Relaxed structures: CO2

Hydrostatic pressure was applied to CO2. The atoms and the lattice relaxed at each pressure.

CO2 (P42/mnm), at 4 GPa, relaxed in PBEsol+D3 (GPAW):
{"group": "P4_2/mnm", "cell": {"a": 3.892, "c": 4.414}, "sites": [["C", "2a", 0, 0, 0], ["O", "4f", 0.2119, 0.2119, 0]]}

CO2 (P42/mnm), at 6 GPa, relaxed in PBEsol+D3 (GPAW):
{"group": "P4_2/mnm", "cell": {"a": 3.815, "c": 4.348}, "sites": [["C", "2a", 0, 0, 0], ["O", "4f", 0.2161, 0.2161, 0]]}

CO2 (P42/mnm), at 6 GPa, relaxed in LDA (CP2K):
{"group": "P4_2/mnm", "cell": {"a": 3.771, "c": 4.242}, "sites": [["C", "2a", 0, 0, 0], ["O", "4f", 0.2182, 0.2182, 0]]}
